Relaxed structures from a DFT study of C on O's site in HfO2 (P42/nmc)

They can include metastable forms and reference structures, such as a clean host or a free molecule. Learned potentials proposed many of the starting structures, and made any amorphous part.

A periodic cell (CHf20O39), relaxed in r2SCAN:
60
Lattice="3.5764 7.1528 -5.2019 3.5764 7.1528 5.2019 7.1528 -3.5764 -5.2019" pbc="T T T"
O 9.786 2.687 -8.068
O 8.032 4.542 -7.546
Hf 6.263 4.44 -6.526
Hf 9.816 4.457 -6.499
O 9.922 2.629 -5.503
O 6.26 2.683 -5.511
O 6.455 6.153 -5.493
O 9.885 6.256 -5.526
O 13.252 9.8 -5.485
O 8.077 0.873 -4.957
O 4.438 4.492 -4.956
O 8.185 4.401 -4.938
O 8.086 8.002 -4.922
O 11.53 8.076 -4.94
Hf 11.585 6.331 -3.975
Hf 8.097 -0.936 -3.917
Hf 4.417 2.702 -3.872
Hf 8.099 2.663 -3.871
Hf 8.014 6.167 -3.896
Hf 4.418 6.3 -3.916
Hf 8.052 9.801 -3.948
Hf 11.617 9.869 -3.949
O 6.258 2.682 -2.953
O 6.308 -0.852 -2.899
O 2.59 2.484 -2.889
O 9.926 2.877 -2.888
O 9.871 6.056 -2.893
O 6.206 6.215 -2.897
O 6.306 9.832 -2.867
O 9.834 9.834 -2.902
O 4.591 0.906 -2.37
O 7.928 4.458 -2.369
O 11.593 7.99 -2.369
O 8.079 11.68 -2.369
O 8.142 1.04 -2.33
O 4.375 4.324 -2.33
O 4.471 8.048 -2.316
O 8.061 7.973 -2.344
Hf 6.367 0.898 -1.341
Hf 2.609 4.447 -1.307
Hf 6.15 4.468 -1.342
Hf 6.278 8.061 -1.296
Hf 9.831 8.079 -1.324
Hf 6.332 11.648 -1.307
Hf 2.909 0.859 -1.222
Hf 9.608 4.508 -1.222
O 2.846 2.719 -0.284
O 6.261 2.683 -0.33
O 6.213 6.261 -0.322
O 9.644 6.364 -0.291
O 6.176 9.888 -0.301
C 0.895 0.894 0.122
O 4.564 4.441 0.262
O 8.008 4.516 0.28
O 7.91 8.117 0.263
O 4.471 8.047 0.404
Hf 4.508 6.186 1.227
Hf 8.077 6.351 1.305
O 6.221 6.462 2.312
O 4.47 8.05 3.829

A periodic cell (CHf20O39, charge +2), relaxed in r2SCAN:
60
Lattice="3.5764 7.1528 -5.2019 3.5764 7.1528 5.2019 7.1528 -3.5764 -5.2019" pbc="T T T"
O 9.742 2.7 -8.027
O 8.065 4.612 -7.534
Hf 9.895 4.549 -6.554
Hf 6.254 4.355 -6.546
O 6.336 2.584 -5.549
O 9.614 2.806 -5.469
O 9.848 6.275 -5.454
O 5.646 6.602 -5.398
O 13.388 9.723 -5.422
O 4.526 4.345 -4.985
O 7.703 4.647 -4.954
O 7.945 7.983 -4.962
O 11.561 8.062 -4.979
O 8.072 0.825 -4.942
Hf 8.179 -1.048 -4.024
Hf 4.487 2.575 -3.963
Hf 11.616 6.308 -3.988
Hf 8.06 9.857 -4.008
Hf 8.049 2.741 -3.927
Hf 11.603 9.822 -3.917
Hf 4.388 6.061 -3.82
Hf 8.108 6.263 -3.807
O 2.662 2.408 -2.976
O 6.431 -0.918 -2.864
O 6.228 2.727 -2.935
O 9.921 2.921 -2.898
O 6.245 6.2 -2.868
O 6.302 9.779 -2.925
O 9.838 9.993 -2.911
O 9.904 6.073 -2.828
O 4.674 0.828 -2.434
O 8.159 1.105 -2.368
O 7.952 4.436 -2.376
O 4.343 4.458 -2.367
O 8.139 7.968 -2.362
O 11.602 7.979 -2.392
O 8.036 11.673 -2.4
O 4.511 7.959 -2.349
Hf 6.417 0.901 -1.372
Hf 2.955 1.041 -1.373
Hf 6.15 4.478 -1.353
Hf 9.613 4.341 -1.261
Hf 6.33 7.981 -1.345
Hf 6.317 11.583 -1.329
Hf 2.573 4.624 -1.249
Hf 9.879 7.886 -1.236
O 2.848 2.815 -0.352
O 6.151 2.664 -0.326
O 6.258 6.242 -0.27
O 6.2 9.805 -0.346
O 9.853 6.142 -0.191
C 1.231 0.659 -0.058
O 8.032 4.425 0.249
O 4.458 4.555 0.221
O 8.074 7.984 0.201
O 4.423 8.026 0.383
Hf 4.561 6.225 1.316
Hf 8.142 6.231 1.356
O 6.274 6.415 2.386
O 4.465 8.099 3.751

A periodic cell (CHf20O39, charge +4), relaxed in r2SCAN:
60
Lattice="3.5764 7.1528 -5.2019 3.5764 7.1528 5.2019 7.1528 -3.5764 -5.2019" pbc="T T T"
O 9.669 2.616 -7.911
O 7.988 4.523 -7.685
Hf 6.213 4.256 -6.643
Hf 9.743 4.512 -6.568
O 6.269 2.573 -5.52
O 10.012 6.233 -5.453
O 9.797 2.779 -5.359
O 13.538 9.932 -5.29
O 7.829 4.623 -5.094
O 5.58 7.072 -5.138
O 8.03 7.868 -5.133
O 8.097 0.91 -4.97
O 4.659 4.535 -5.042
O 11.679 8.147 -5.021
Hf 4.541 2.658 -4.048
Hf 11.684 6.353 -4.007
Hf 7.971 9.735 -4.002
Hf 8.064 -0.783 -3.862
Hf 8.073 2.779 -3.926
Hf 11.591 9.869 -3.915
Hf 8.11 6.232 -3.803
Hf 4.37 6.091 -3.602
O 2.736 2.435 -2.962
O 6.273 2.755 -2.939
O 9.901 6.038 -2.853
O 6.225 9.555 -2.935
O 9.821 9.827 -2.877
O 6.34 -1.013 -2.843
O 9.941 2.86 -2.754
O 6.267 6.121 -2.829
O 4.748 0.833 -2.578
O 7.97 4.429 -2.465
O 7.996 11.544 -2.472
O 8.174 0.937 -2.415
O 4.34 4.421 -2.399
O 8.106 7.933 -2.446
O 11.611 7.874 -2.387
O 4.422 7.792 -2.237
Hf 3.075 0.989 -1.554
Hf 6.413 0.855 -1.324
Hf 6.165 4.418 -1.349
Hf 9.557 4.471 -1.301
Hf 9.841 7.941 -1.343
Hf 6.266 8.042 -1.275
Hf 6.357 11.783 -1.251
Hf 2.584 4.539 -1.198
O 2.733 2.637 -0.288
O 6.152 2.614 -0.305
O 6.293 9.941 -0.347
O 6.253 6.17 -0.209
O 9.763 6.24 -0.191
C 1.126 0.873 -0.085
O 7.996 4.411 0.131
O 7.954 8.027 0.139
O 4.4 4.437 0.172
O 4.675 8.037 0.488
Hf 4.504 6.17 1.231
Hf 8.05 6.259 1.236
O 6.208 6.397 2.501
O 4.491 8.25 3.826

A periodic cell (CHf20O39, charge -1, atomic moments summing to 0.7 μB), relaxed in r2SCAN:
60
Lattice="3.5764 7.1528 -5.2019 3.5764 7.1528 5.2019 7.1528 -3.5764 -5.2019" pbc="T T T"
O 9.86 2.676 -8.091
O 8.054 4.417 -7.493
Hf 6.253 4.441 -6.539
Hf 9.839 4.431 -6.492
O 9.902 2.629 -5.503
O 6.257 2.692 -5.461
O 6.459 6.187 -5.517
O 9.885 6.242 -5.511
O 13.319 9.925 -5.504
O 8.057 0.849 -4.918
O 8.178 4.401 -4.886
O 4.443 4.528 -4.913
O 8.175 8.013 -4.873
O 11.615 8.09 -4.896
Hf 11.636 6.265 -3.97
Hf 8.021 -0.936 -3.853
Hf 8.053 2.626 -3.869
Hf 4.469 2.752 -3.867
Hf 8.065 6.202 -3.922
Hf 4.509 6.312 -3.86
Hf 8.037 9.795 -3.9
Hf 11.643 9.885 -3.897
O 6.229 -0.905 -2.898
O 9.854 2.642 -2.899
O 2.666 2.733 -2.897
O 6.261 2.675 -2.886
O 6.292 6.281 -2.889
O 9.862 6.273 -2.896
O 6.246 9.835 -2.886
O 9.838 9.839 -2.881
O 4.466 0.897 -2.313
O 8.032 0.934 -2.286
O 4.499 4.432 -2.285
O 8.051 4.465 -2.311
O 4.474 8.054 -2.319
O 8.052 8.099 -2.296
O 11.635 8.074 -2.295
O 8.041 11.604 -2.293
Hf 9.93 4.573 -1.351
Hf 2.592 0.805 -1.344
Hf 6.221 0.902 -1.276
Hf 2.703 4.406 -1.299
Hf 6.303 4.476 -1.262
Hf 6.267 8.103 -1.294
Hf 9.851 8.094 -1.331
Hf 6.248 11.703 -1.294
O 2.776 2.61 -0.298
O 6.258 2.685 -0.289
O 6.218 6.291 -0.303
O 9.617 6.34 -0.329
O 6.189 9.898 -0.302
C 0.891 0.903 0.127
O 4.468 8.051 0.216
O 4.484 4.441 0.307
O 7.909 4.514 0.337
O 7.913 8.134 0.313
Hf 4.465 6.262 1.238
Hf 8.034 6.334 1.274
O 6.238 6.242 2.313
O 4.475 8.048 2.693

A periodic cell (CHf20O39, charge +1, atomic moments summing to 0.8 μB), relaxed in r2SCAN:
60
Lattice="3.5764 7.1528 -5.2019 3.5764 7.1528 5.2019 7.1528 -3.5764 -5.2019" pbc="T T T"
O 9.759 2.71 -8.054
O 8.007 4.547 -7.574
Hf 6.26 4.423 -6.512
Hf 9.8 4.453 -6.512
O 9.916 2.622 -5.501
O 6.228 2.66 -5.496
O 6.501 6.155 -5.527
O 9.876 6.255 -5.519
O 13.303 9.826 -5.465
O 8.08 0.87 -4.953
O 8.164 4.379 -4.971
O 4.466 4.508 -4.978
O 8.106 8.017 -4.953
O 11.561 8.086 -4.965
Hf 11.61 6.334 -3.993
Hf 11.597 9.878 -3.956
Hf 8.095 -0.908 -3.864
Hf 4.43 2.69 -3.909
Hf 8.105 2.663 -3.882
Hf 8.031 6.172 -3.917
Hf 8.052 9.796 -3.948
Hf 4.395 6.254 -3.836
O 6.303 -0.897 -2.893
O 2.604 2.476 -2.885
O 6.262 2.704 -2.941
O 9.925 2.853 -2.875
O 9.903 6.009 -2.9
O 6.207 6.198 -2.929
O 6.314 9.789 -2.861
O 9.827 9.813 -2.894
O 4.623 0.898 -2.4
O 8.146 0.946 -2.37
O 4.354 4.394 -2.39
O 7.928 4.471 -2.396
O 8.068 7.915 -2.363
O 11.591 7.974 -2.378
O 8.088 11.669 -2.402
O 4.47 8.023 -2.338
Hf 6.142 4.453 -1.377
Hf 2.96 0.833 -1.261
Hf 6.376 0.894 -1.327
Hf 2.596 4.42 -1.293
Hf 6.278 8.059 -1.293
Hf 9.825 8.069 -1.334
Hf 6.352 11.676 -1.312
Hf 9.577 4.53 -1.245
O 2.763 2.673 -0.265
O 6.279 2.685 -0.327
O 6.181 6.235 -0.344
O 9.674 6.356 -0.283
O 6.213 9.9 -0.303
C 0.905 0.873 0.062
O 4.513 4.403 0.211
O 8.005 4.515 0.249
O 7.901 8.093 0.242
O 4.483 8.048 0.373
Hf 4.503 6.168 1.181
Hf 8.068 6.329 1.3
O 6.205 6.501 2.283
O 4.478 8.016 3.882

A periodic cell (CHf20O39, charge +3, atomic moments summing to 0.7 μB), relaxed in r2SCAN:
60
Lattice="3.5764 7.1528 -5.2019 3.5764 7.1528 5.2019 7.1528 -3.5764 -5.2019" pbc="T T T"
O 9.683 2.652 -7.966
O 7.981 4.532 -7.663
Hf 6.21 4.256 -6.629
Hf 9.742 4.5 -6.583
O 6.313 2.562 -5.522
O 9.77 2.782 -5.387
O 9.985 6.195 -5.446
O 13.45 9.81 -5.357
O 7.803 4.625 -5.073
O 5.59 7.035 -5.142
O 8.064 7.879 -5.099
O 8.123 0.877 -4.964
O 4.663 4.493 -5.044
O 11.606 8.092 -5
Hf 4.522 2.665 -4.022
Hf 11.663 6.328 -3.976
Hf 7.992 9.776 -4.02
Hf 8.039 -0.832 -3.887
Hf 8.06 2.764 -3.922
Hf 11.588 9.847 -3.94
Hf 8.104 6.228 -3.798
Hf 4.386 6.118 -3.692
O 2.726 2.438 -2.973
O 6.23 9.605 -2.956
O 6.255 2.775 -2.949
O 9.826 9.832 -2.883
O 6.33 -0.996 -2.83
O 9.945 2.847 -2.794
O 6.269 6.12 -2.834
O 9.894 6.06 -2.843
O 4.71 0.832 -2.538
O 7.998 11.527 -2.476
O 8.132 0.971 -2.402
O 7.995 4.415 -2.437
O 4.344 4.454 -2.408
O 8.098 7.936 -2.422
O 11.622 7.896 -2.379
O 4.437 7.815 -2.238
Hf 3.028 1.001 -1.486
Hf 6.17 4.439 -1.368
Hf 6.374 0.831 -1.297
Hf 9.61 4.423 -1.265
Hf 9.846 7.931 -1.335
Hf 6.277 8.033 -1.283
Hf 6.32 11.712 -1.311
Hf 2.604 4.559 -1.227
O 2.892 2.708 -0.352
O 6.268 9.917 -0.356
O 6.172 2.633 -0.319
O 6.309 6.193 -0.222
O 9.753 6.247 -0.183
C 1.079 0.899 -0.011
O 8.028 4.414 0.171
O 4.469 4.494 0.174
O 7.974 8.049 0.157
O 4.673 8.027 0.495
Hf 8.039 6.269 1.246
Hf 4.521 6.188 1.262
O 6.199 6.385 2.499
O 4.481 8.293 3.822

A periodic cell (CHf20O39, charge +6), relaxed in r2SCAN:
60
Lattice="3.5764 7.1528 -5.2019 3.5764 7.1528 5.2019 7.1528 -3.5764 -5.2019" pbc="T T T"
O 9.753 2.639 -7.982
O 8.042 4.475 -7.598
Hf 6.233 4.378 -6.548
Hf 9.896 4.552 -6.515
O 6.207 2.63 -5.465
O 5.607 6.591 -5.491
O 9.807 2.757 -5.433
O 9.992 6.375 -5.396
O 7.837 4.667 -5.051
O 7.911 7.913 -5.139
O 8.05 0.98 -4.962
O 11.979 8.261 -5.023
O 4.464 4.416 -4.875
Hf 11.721 6.41 -4.067
Hf 4.534 2.55 -4.021
Hf 8.017 2.851 -3.974
Hf 7.987 9.651 -3.993
Hf 8.092 -0.724 -3.788
Hf 8.167 6.301 -3.828
Hf 11.483 9.861 -3.726
Hf 4.453 5.977 -3.524
O 6.286 6.435 -2.939
O 6.271 -0.904 -2.787
O 2.666 2.581 -2.846
O 6.307 2.723 -2.825
O 9.721 2.95 -2.835
O 9.95 6.074 -2.809
O 6.369 9.898 -2.768
O 9.675 10.07 -2.822
O 4.672 0.95 -2.545
O 8.126 0.839 -2.41
O 7.825 4.636 -2.444
O 8.178 7.992 -2.449
O 4.47 8.052 -2.446
O 11.516 8.064 -2.421
O 4.417 4.451 -2.219
O 8.028 12.053 -2.215
Hf 2.996 1.044 -1.524
Hf 6.361 0.898 -1.405
Hf 9.501 4.586 -1.448
Hf 6.308 7.901 -1.326
Hf 6.327 11.456 -1.316
Hf 6.184 4.301 -1.197
Hf 2.543 4.508 -1.203
Hf 9.859 7.92 -1.192
O 6.146 6.134 -0.272
O 2.462 2.548 -0.178
O 6.2 2.544 -0.151
O 10.054 6.12 -0.154
O 6.309 9.741 -0.245
O 6.95 13.804 -0.21
O 8.091 4.348 0.149
O 8.07 7.881 0.13
O 4.312 4.361 0.326
O 4.488 8.065 0.351
Hf 4.433 6.19 1.247
Hf 8.078 6.168 1.327
O 6.332 6.46 2.341
O 4.466 7.795 3.444
C 4.484 6.938 4.407

A periodic cell (CHf20O39, charge +5, atomic moments summing to 0.7 μB), relaxed in r2SCAN:
60
Lattice="3.5764 7.1528 -5.2019 3.5764 7.1528 5.2019 7.1528 -3.5764 -5.2019" pbc="T T T"
O 9.805 2.679 -7.993
O 7.957 4.517 -7.575
Hf 9.799 4.571 -6.525
Hf 6.228 4.478 -6.401
C 8.045 -1.331 -6.179
O 6.883 -1.218 -5.481
O 9.841 2.749 -5.467
O 6.282 2.662 -5.426
O 6.062 6.314 -5.378
O 9.891 6.339 -5.448
O 13.662 9.882 -5.399
O 8.016 4.558 -5.007
O 7.969 8.123 -5.029
O 11.783 8.074 -4.963
O 8.096 0.935 -4.939
O 4.475 4.336 -4.935
Hf 4.488 2.466 -3.96
Hf 8.007 2.76 -3.959
Hf 8.044 6.309 -3.876
Hf 11.657 6.292 -3.913
Hf 11.642 9.836 -3.881
Hf 4.469 6.051 -3.804
Hf 8.127 9.794 -3.751
Hf 8.063 -0.67 -3.587
O 6.227 -0.98 -2.878
O 9.857 2.811 -2.859
O 2.756 2.563 -2.794
O 6.224 2.653 -2.822
O 9.801 6.195 -2.825
O 6.269 6.27 -2.802
O 9.879 9.761 -2.76
O 6.323 9.885 -2.779
O 7.908 4.432 -2.459
O 4.612 0.79 -2.436
O 4.434 4.551 -2.37
O 8.048 8.045 -2.374
O 4.482 8.073 -2.423
O 11.622 8.054 -2.438
O 8.111 11.639 -2.399
O 8.097 0.929 -2.298
Hf 2.932 0.744 -1.395
Hf 9.583 4.283 -1.405
Hf 6.195 4.412 -1.365
Hf 9.851 8.086 -1.353
Hf 2.623 4.606 -1.348
Hf 6.214 7.928 -1.305
Hf 6.318 0.983 -1.248
Hf 6.38 11.54 -1.2
O 1.998 2.239 -0.18
O 6.321 2.725 -0.153
O 6.123 6.115 -0.2
O 6.344 9.709 -0.225
O 4.142 4.242 0.192
O 8.187 4.506 0.169
O 8.249 7.799 0.175
O 4.482 8.029 0.384
Hf 4.375 6.093 1.156
Hf 7.928 6.168 1.394
O 6.145 6.43 2.37
O 4.46 8.316 3.385

A periodic cell (CHf20O39, charge +6), relaxed in r2SCAN:
60
Lattice="3.5764 7.1528 -5.2019 3.5764 7.1528 5.2019 7.1528 -3.5764 -5.2019" pbc="T T T"
O 9.636 2.606 -7.867
O 8.053 4.47 -7.613
Hf 6.232 4.271 -6.617
Hf 9.832 4.537 -6.531
O 6.262 2.572 -5.447
O 9.797 6.36 -5.353
O 9.835 2.818 -5.341
O 13.54 9.947 -5.277
O 4.704 4.586 -5.03
O 7.848 4.576 -5.043
O 7.372 7.621 -5.014
O 5.131 7.65 -4.969
O 11.7 8.147 -5.046
O 8.107 0.93 -4.944
C 6.256 7.322 -4.434
Hf 4.625 2.613 -4.014
Hf 8.044 2.781 -4.001
Hf 11.702 6.394 -3.986
Hf 8.088 -0.816 -3.867
Hf 7.999 9.964 -3.875
Hf 8.391 6.126 -3.769
Hf 11.536 9.81 -3.815
Hf 4.155 6.085 -3.687
O 6.271 6.491 -3.464
O 2.758 2.687 -2.991
O 6.28 9.396 -2.992
O 6.286 -0.917 -2.803
O 6.381 2.651 -2.782
O 9.736 2.72 -2.759
O 9.783 9.868 -2.796
O 10.049 6.102 -2.75
O 8.221 0.653 -2.386
O 4.57 0.917 -2.436
O 4.498 4.559 -2.359
O 7.951 4.641 -2.391
O 4.412 7.823 -2.374
O 8.164 7.784 -2.39
O 11.592 7.976 -2.371
O 7.957 11.525 -2.433
Hf 2.716 1.148 -1.688
Hf 6.414 0.849 -1.475
Hf 9.739 4.409 -1.391
Hf 6.305 8.1 -1.261
Hf 2.629 4.573 -1.193
Hf 9.87 7.854 -1.237
Hf 6.338 11.775 -1.214
Hf 6.166 4.294 -1.137
O 6.205 6.226 -0.369
O 2.681 2.708 -0.332
O 6.453 9.914 -0.332
O 5.922 2.44 -0.179
O 10.065 6.034 -0.154
O 7.889 4.347 0.197
O 4.434 4.524 0.247
O 8.094 7.931 0.217
O 4.573 8.163 0.229
Hf 8.02 6.155 1.332
Hf 4.452 6.383 1.286
O 6.27 6.242 2.437
O 4.459 7.906 2.873

A periodic cell (CHf20O39, charge +5, atomic moments summing to 0.7 μB), relaxed in r2SCAN:
60
Lattice="3.5764 7.1528 -5.2019 3.5764 7.1528 5.2019 7.1528 -3.5764 -5.2019" pbc="T T T"
O 9.695 2.662 -7.934
O 8.063 4.556 -7.547
Hf 6.237 4.394 -6.538
Hf 9.874 4.565 -6.543
O 6.233 2.628 -5.453
O 9.775 2.82 -5.408
O 5.548 6.84 -5.436
O 6.486 -1.132 -5.33
O 9.754 6.395 -5.345
O 13.569 9.959 -5.348
O 4.563 4.454 -4.965
O 7.78 4.647 -4.972
O 11.719 8.135 -5.011
O 8.036 0.99 -4.933
O 7.451 7.929 -4.84
C 6.225 7.468 -4.424
Hf 4.58 2.582 -4.002
Hf 8.009 2.816 -3.989
Hf 11.69 6.356 -3.961
Hf 8.109 -0.756 -3.833
Hf 4.233 6.06 -3.764
Hf 8.324 6.231 -3.766
Hf 11.558 9.821 -3.813
Hf 8.081 9.932 -3.781
O 6.27 6.659 -3.319
O 2.743 2.75 -2.945
O 6.276 -0.831 -2.785
O 6.334 2.724 -2.776
O 9.732 2.786 -2.825
O 6.305 9.745 -2.841
O 9.828 10.015 -2.776
O 9.985 6.201 -2.733
O 4.399 8.013 -2.52
O 8.156 0.806 -2.386
O 4.558 0.982 -2.393
O 7.933 4.71 -2.353
O 8.183 7.984 -2.354
O 11.565 8.058 -2.366
O 8.014 11.687 -2.386
O 4.481 4.62 -2.33
Hf 2.696 1.103 -1.678
Hf 6.383 0.892 -1.436
Hf 9.745 4.424 -1.43
Hf 6.275 8.093 -1.341
Hf 6.156 4.316 -1.155
Hf 2.593 4.547 -1.232
Hf 9.89 7.873 -1.183
Hf 6.324 11.688 -1.244
O 6.091 6.245 -0.466
O 2.328 2.651 -0.363
O 6.371 9.849 -0.283
O 5.984 2.485 -0.142
O 4.472 8.168 0.149
O 7.883 4.387 0.226
O 8.103 7.908 0.224
O 4.335 4.451 0.253
Hf 4.429 6.359 1.242
Hf 8.079 6.154 1.34
O 6.274 6.336 2.277
O 4.436 8.015 2.759

A periodic cell (CHf20O39, charge +4), relaxed in r2SCAN:
60
Lattice="3.5764 7.1528 -5.2019 3.5764 7.1528 5.2019 7.1528 -3.5764 -5.2019" pbc="T T T"
O 9.702 2.624 -7.96
O 8.038 4.438 -7.7
Hf 6.33 4.42 -6.618
Hf 9.892 4.505 -6.553
C 5.141 7.053 -5.636
O 6.04 2.716 -5.546
O 9.984 6.31 -5.468
O 9.702 2.787 -5.38
O 3.892 7.096 -5.281
O 7.858 7.927 -5.187
O 7.913 4.607 -5.087
O 5.836 6.082 -5.1
O 7.943 1.031 -4.963
O 11.852 8.206 -5.04
O 3.965 4.439 -4.731
Hf 4.495 2.566 -4.091
Hf 11.664 6.245 -4.039
Hf 7.908 9.683 -4.017
Hf 8.079 2.824 -3.912
Hf 7.982 6.292 -3.881
Hf 8.016 -0.662 -3.838
Hf 11.476 9.786 -3.802
Hf 4.393 5.916 -3.436
O 6.232 2.91 -2.955
O 2.721 2.784 -2.933
O 9.766 6.307 -2.891
O 9.673 9.949 -2.876
O 6.237 -0.958 -2.836
O 6.248 10.025 -2.849
O 9.773 2.741 -2.679
O 6.291 6.16 -2.663
O 4.627 0.991 -2.604
O 8.062 4.529 -2.498
O 4.488 7.973 -2.511
O 7.95 8.064 -2.504
O 7.964 0.912 -2.426
O 11.492 8.069 -2.38
O 8.066 11.949 -2.095
O 4.415 4.546 -1.978
Hf 2.815 1.163 -1.686
Hf 9.826 4.646 -1.551
Hf 6.23 0.869 -1.358
Hf 6.373 4.349 -1.324
Hf 9.726 8.029 -1.345
Hf 6.255 11.465 -1.327
Hf 2.508 4.541 -1.154
Hf 6.196 7.813 -1.223
O 6.189 9.673 -0.32
O 2.378 2.594 -0.244
O 6.119 2.61 -0.231
O 9.985 6.215 -0.246
O 6.229 6.03 -0.093
O 8.221 4.265 0.075
O 4.474 7.943 0.131
O 8.007 7.872 0.086
O 4.091 4.422 0.527
Hf 8.071 6.103 1.238
Hf 4.451 6.189 1.41
O 6.355 6.36 2.447
O 4.465 8.226 2.639

A periodic cell (CHf20O39, charge +4), relaxed in r2SCAN:
60
Lattice="3.5764 7.1528 -5.2019 3.5764 7.1528 5.2019 7.1528 -3.5764 -5.2019" pbc="T T T"
O 9.809 2.786 -8.077
O 7.952 4.495 -7.618
Hf 9.843 4.506 -6.477
Hf 6.208 4.657 -6.471
O 9.67 2.642 -5.48
O 6.211 2.82 -5.474
O 10.02 6.392 -5.43
O 6.94 -1.614 -5.336
O 6.101 6.394 -5.347
O 8.06 4.622 -5.059
O 8.026 8.073 -5.095
C 7.43 -2.735 -4.88
O 7.8 0.878 -4.939
O 4.328 4.436 -4.882
O 12.079 8.205 -4.89
Hf 7.946 2.768 -4.053
Hf 4.48 2.534 -3.966
Hf 11.643 6.252 -3.902
Hf 7.955 6.366 -3.948
Hf 8.026 9.778 -3.935
Hf 11.566 9.867 -3.834
Hf 8.102 -0.739 -3.68
Hf 4.5 6.083 -3.686
O 6.207 -0.914 -2.87
O 6.207 2.57 -2.876
O 9.716 2.752 -2.857
O 2.734 2.699 -2.806
O 9.736 6.241 -2.804
O 6.274 6.301 -2.753
O 9.78 9.794 -2.835
O 6.343 9.905 -2.749
O 7.808 4.438 -2.571
O 4.428 0.841 -2.478
O 11.588 8.033 -2.367
O 8.011 8.066 -2.439
O 8.07 0.792 -2.272
O 4.451 4.543 -2.253
O 8.028 11.75 -2.287
O 4.512 8.126 -2.247
Hf 9.603 4.469 -1.762
Hf 6.198 0.905 -1.403
Hf 2.712 0.957 -1.425
Hf 9.806 8.254 -1.387
Hf 2.611 4.409 -1.264
Hf 6.27 7.903 -1.295
Hf 6.223 4.417 -1.233
Hf 6.308 11.382 -1.238
O 2.501 2.612 -0.154
O 6.309 2.638 -0.221
O 10.528 3.315 -0.216
O 6.316 9.626 -0.175
O 6.226 6.195 -0.138
O 8.155 4.451 0.073
O 8.326 7.829 0.146
O 4.384 4.42 0.292
O 4.329 7.99 0.306
Hf 4.406 6.22 1.336
Hf 7.943 6.156 1.368
O 6.204 6.302 2.415
O 4.457 8.128 2.828

A periodic cell (CHf20O39, charge +3, atomic moments summing to 0.7 μB), relaxed in r2SCAN:
60
Lattice="3.5764 7.1528 -5.2019 3.5764 7.1528 5.2019 7.1528 -3.5764 -5.2019" pbc="T T T"
O 9.706 2.645 -7.996
O 8.006 4.539 -7.67
Hf 6.32 4.341 -6.455
Hf 9.78 4.567 -6.509
O 6.642 6.194 -5.704
O 9.984 2.767 -5.501
O 6.227 2.552 -5.445
O 9.819 6.304 -5.427
O 13.347 9.894 -5.38
O 4.555 4.543 -5.068
O 8.087 8.165 -5.099
O 8.104 4.365 -5.039
O 8.328 0.902 -4.865
O 11.469 8.151 -4.865
Hf 8.013 6.234 -4.015
Hf 11.562 9.997 -3.993
Hf 4.449 2.68 -3.943
Hf 8.113 2.695 -3.878
Hf 11.624 6.396 -3.892
Hf 4.322 6.23 -3.837
Hf 8.092 9.77 -3.823
Hf 8.077 -0.71 -3.657
O 6.187 6.104 -3.119
O 6.286 2.765 -2.912
O 6.283 -0.908 -2.762
O 2.648 2.498 -2.766
O 9.919 2.799 -2.842
O 9.865 6.098 -2.825
O 9.845 9.772 -2.821
O 6.346 9.925 -2.708
O 4.712 0.951 -2.534
O 4.338 4.404 -2.47
O 7.983 4.508 -2.483
O 7.982 7.931 -2.452
O 8.2 11.723 -2.47
O 4.466 8.048 -2.356
O 8.111 0.952 -2.282
O 11.57 7.893 -2.267
Hf 3.008 0.768 -1.529
Hf 6.182 4.478 -1.542
Hf 9.741 7.973 -1.38
Hf 6.459 11.737 -1.354
Hf 9.59 4.55 -1.305
Hf 2.603 4.618 -1.332
Hf 6.343 0.997 -1.199
Hf 6.178 8.148 -1.177
O 5.894 6.183 -0.496
O 6.278 2.835 -0.257
O 9.855 6.333 -0.157
O 6.242 10.004 -0.18
C 1.12 0.903 0.002
O 2.073 1.921 0.081
O 8.019 4.614 0.131
O 7.868 8.021 0.148
O 4.065 4.206 0.19
O 4.549 8.125 0.416
Hf 4.469 6.124 1.091
Hf 8.157 6.326 1.305
O 6.256 6.587 2.102
O 4.47 7.884 3.837

A periodic cell (CHf20O39, charge +2), relaxed in r2SCAN:
60
Lattice="3.5764 7.1528 -5.2019 3.5764 7.1528 5.2019 7.1528 -3.5764 -5.2019" pbc="T T T"
O 9.778 2.689 -8.02
O 7.992 4.521 -7.569
Hf 9.866 4.456 -6.63
Hf 6.241 4.624 -6.427
O 9.93 6.25 -5.807
O 6.296 2.736 -5.473
O 9.729 2.77 -5.459
O 5.948 6.463 -5.385
O 13.511 9.77 -5.407
O 7.901 4.63 -4.985
O 8.088 8.031 -4.985
O 8.042 0.96 -4.897
O 4.508 4.404 -4.882
O 11.555 8.091 -4.87
C 6.898 -1.809 -4.747
Hf 7.998 2.847 -3.983
Hf 4.509 2.61 -3.907
Hf 11.68 6.253 -3.899
Hf 8.134 9.832 -3.922
Hf 11.622 9.888 -3.893
Hf 4.43 6.139 -3.801
Hf 8.016 6.324 -3.837
Hf 8.344 -0.671 -3.735
O 6.315 -1.336 -3.468
O 9.844 6.088 -3.109
O 9.758 2.659 -2.856
O 2.774 2.557 -2.816
O 6.252 2.64 -2.838
O 6.247 6.211 -2.804
O 9.86 9.751 -2.847
O 6.48 9.795 -2.708
O 4.61 0.688 -2.397
O 7.978 4.429 -2.41
O 4.555 8.037 -2.419
O 4.418 4.549 -2.303
O 8.101 7.916 -2.327
O 11.655 7.901 -2.288
O 8.078 11.701 -2.282
O 8.066 0.757 -2.241
Hf 2.806 0.92 -1.399
Hf 9.77 4.338 -1.376
Hf 6.265 4.513 -1.322
Hf 6.288 8.048 -1.274
Hf 9.879 8.145 -1.315
Hf 6.304 1 -1.228
Hf 2.646 4.493 -1.195
Hf 6.329 11.59 -1.23
O 9.812 6.221 -0.526
O 2.618 2.609 -0.165
O 6.148 2.757 -0.235
O 6.265 6.245 -0.21
O 6.237 9.829 -0.189
O 7.957 4.423 0.177
O 8.073 8.033 0.231
O 4.312 4.498 0.336
O 4.503 8.019 0.283
Hf 7.891 6.217 1.241
Hf 4.407 6.282 1.369
O 6.23 6.299 2.389
O 4.481 8.003 3.005
